Tetragonal TiMn2P from first principles

The starting structure is that of TiCu2P (I41/amd), with Cu replaced by Mn.

VASP relaxed the atoms and the lattice in PBE, with PBE PAW potentials (P, Ti_pv, Mn_pv), a 520 eV cutoff, Gaussian smearing of 0.1 eV and 7×7×7 k-points along the computed cell's own vectors. The spins are collinear and spin–orbit coupling is left out, so no moment has an orbital part. An atom's moment is the part within a sphere round it, so the atoms' moments needn't add up to the cell's.

Computing times, on virtual CPUs of a shared server
Method | k-points | Work | Runs | Total CPU time
PBE (VASP) | 7×7×7 | 1 cell of 16 atoms, relaxed | 5 | 4.6 h
A total includes any relaxation, mostly from another method's geometry, and further runs for band edges, spin states, other properties or references, whose cells and meshes can differ.

The PBE formation energy is against the pure elements, each relaxed by the same method, and has no fitted corrections. In a test on known compounds, such values lay typically 0.05 eV per atom from measured enthalpies, and over 0.18 in one case of ten. It doesn't show whether the crystal is stable against other compounds.

Property | Method and value
Net spin moment of the 16-atom cell | PBE gives 0.00 μB
Formation energy | PBE gives −0.738 eV/atom
Volume | PBE gives 12.33 Å³ per atom

In PBE the state given has no atom with a moment of 0.1 μB or more, and no gap or one of under 0.1 eV. Its spins started with sizes of 4 μB on Mn. The crystal was first relaxed from a start with parallel spins, and two other patterns of signs were then tried at that geometry. Both ended with much the same moments as the first. An order that wasn't tried may lie lower. The relaxation kept the symmetry of the atoms and their starting spins. Any distortions of under 0.02 Å were then averaged out.

The crystal is tetragonal (I41/amd). Its 16-atom cell in fractional coordinates:
a, b, c = 3.561, 3.561, 15.763 Å; α, β, γ = 96.49°, 83.51°, 90°
P 0.5508 0.9492 0.8984
P 0.1992 0.8008 0.6016
P 0.9492 0.5508 0.1016
P 0.8008 0.1992 0.3984
Ti 0.0318 0.4682 0.9363
Ti 0.4682 0.0318 0.0637
Ti 0.2818 0.7182 0.4363
Ti 0.7182 0.2818 0.5637
Mn 0.6509 0.8491 0.6982
Mn 0.0991 0.9009 0.8018
Mn 0.9009 0.0991 0.1982
Mn 0.8491 0.6509 0.3018
Mn 0.4 0.6 0.2
Mn 0.35 0.15 0.3
Mn 0.6 0.4 0.8
Mn 0.15 0.35 0.7

Spin moments in μB, in the same order of atoms:
PBE: 0.00 0.00 0.00 0.00 0.00 0.00 0.00 0.00 0.00 0.00 0.00 0.00 0.00 0.00 0.00 0.00